Computed properties of CaMgIn (I4/mmm)

The starting structure is a calculated one, made by putting other elements into a structure from the Materials Project or the Crystallography Open Database and relaxing it with the learned potential PET-OMat.

How was it computed?
Our DFT code relaxed the cell in r2SCAN, with our DFT code's soft PAW datasets, plane waves to 500 eV, Gaussian smearing of 0.1 eV. A copy was also relaxed with PBEsol (our DFT code).

Computing times, on virtual CPUs of a shared AMD EPYC server
Method | k-points | One run
r2SCAN (our DFT code) | 8×8×8 | 48 s on 1 CPU
PBEsol (our DFT code) | 8×8×8 | 23 s on 1 CPU
rMS-RPBEl (VASP) | 8×8×8 | not given
r2SCAN+SOC (our DFT code) | 8×8×8 | 51 s on 2 CPUs
HSE06 (our DFT code) | 7×7×7 | 41 s on 6 CPUs
One run is the wall time to compute the 6-atom cell from scratch, at fixed geometry with those k-points, plus any analysis of its bands, orbitals and charges, which differs between methods.

The plasma energy is the unscreened one, from the bands' slopes on the Fermi surface, which was sampled on a fine grid of its own, and not on the k-mesh. It is not the plasmon's energy, which is shifted by transitions between bands. Among metals that have been measured, Drude fits to optical data mostly come within 10% of such values for simple and noble metals. They are up to about 40% lower for transition metals and their compounds, and lower still for strongly correlated ones. The mean over directions is a root mean square. The product ρλ of resistivity and mean free path follows from the Fermi surface alone, which was sampled on a fine grid of its own, and not on the k-mesh. It assumes one mean free path λ for all electrons, and gives neither ρ nor λ by itself. The smaller it is, the less resistivity a thin film's or wire's surfaces add. As a guide to real films it is rough: among metals that have been measured, fits to resistivity against thickness match it for some, and are larger for most, at times tenfold. The mean over directions is a harmonic one, and can be far from the value in any one direction: here the values in the basal plane and along c differ by a factor of up to 1.9.

Where are the atoms?
data_CaMgIn
_symmetry_space_group_name_H-M 'I4/mmm'
_symmetry_Int_Tables_number 139
_cell_length_a 4.533
_cell_length_b 4.533
_cell_length_c 16.421
_cell_angle_alpha 90
_cell_angle_beta 90
_cell_angle_gamma 90
loop_
_atom_site_label
_atom_site_fract_x
_atom_site_fract_y
_atom_site_fract_z
Mg1 0 0.5 0
Ca1 0 0 0.1721
In1 0 0 0.3779

What does the calculation predict?
Property | Method and value
Formation energy (eV/atom) | r2SCAN gives −0.366, PBEsol gives −0.313
Volume per atom (Å³) | r2SCAN gives 28.12, PBEsol gives 27.27
Drude plasma energy (mean over directions), in eV | r2SCAN gives 4.45, PBEsol gives 4.75
Resistivity times mean free path, ρλ (mean over directions), in 10⁻¹⁶ Ω m² | r2SCAN gives 15.8, PBEsol gives 13.2

It has no band gap in r2SCAN. It has none in HSE06 either.

What is known of its stability?
At 0 K, the machine-learned potential PET-OMat-S finds no imaginary vibration in a supercell of 48 atoms.